Relaxed structures: Cu2Cd2N

In Cu2Cd2N, every Cd atom was replaced by Co or Hg. Each began in the structure of Cu2Cd2N, and the atoms and the lattice relaxed within its symmetry.

Cu2Cd2N (P4/mmm), unstable to distortion according to a learned potential, relaxed in PBE (Quantum ESPRESSO):
{"group": "P4/mmm", "cell": {"a": 3.893, "c": 5.339}, "sites": [["Cd", "1a", 0, 0, 0], ["Cd", "1c", 0.5, 0.5, 0], ["Cu", "2e", 0, 0.5, 0.5], ["N", "1d", 0.5, 0.5, 0.5]]}

Cu2Cd2N (P4/mmm), unstable to distortion according to a learned potential, relaxed in PBEsol (VASP):
{"group": "P4/mmm", "cell": {"a": 3.856, "c": 5.09}, "sites": [["Cd", "1a", 0, 0, 0], ["Cd", "1c", 0.5, 0.5, 0], ["Cu", "2e", 0, 0.5, 0.5], ["N", "1d", 0.5, 0.5, 0.5]]}

Cu2Cd2N (P4/mmm), unstable to distortion according to a learned potential, relaxed in LDA (CP2K):
{"group": "P4/mmm", "cell": {"a": 3.84, "c": 5.017}, "sites": [["Cd", "1a", 0, 0, 0], ["Cd", "1c", 0.5, 0.5, 0], ["Cu", "2e", 0, 0.5, 0.5], ["N", "1d", 0.5, 0.5, 0.5]]}

Cu2Co2N (P4/mmm), spin-polarized, relaxed in PBEsol (VASP):
{"group": "P4/mmm", "cell": {"a": 3.796, "c": 3.63}, "sites": [["Co", "1a", 0, 0, 0], ["Co", "1c", 0.5, 0.5, 0], ["Cu", "2e", 0, 0.5, 0.5], ["N", "1d", 0.5, 0.5, 0.5]]}

Cu2Hg2N (P4/mmm), unstable to distortion according to a learned potential, relaxed in PBEsol (VASP) (doubtful: it relaxed to a cell whose proportions differ from the given one's by over 8%):
{"group": "P4/mmm", "cell": {"a": 3.85, "c": 5.429}, "sites": [["Cu", "2e", 0, 0.5, 0.5], ["Hg", "1a", 0, 0, 0], ["Hg", "1c", 0.5, 0.5, 0], ["N", "1d", 0.5, 0.5, 0.5]]}

Cu2Hg2N (P4/mmm), unstable to distortion according to a learned potential, relaxed in LDA (CP2K) (doubtful: it relaxed to a cell whose proportions differ from the given one's by over 8%):
{"group": "P4/mmm", "cell": {"a": 3.837, "c": 5.254}, "sites": [["Cu", "2e", 0, 0.5, 0.5], ["Hg", "1a", 0, 0, 0], ["Hg", "1c", 0.5, 0.5, 0], ["N", "1d", 0.5, 0.5, 0.5]]}
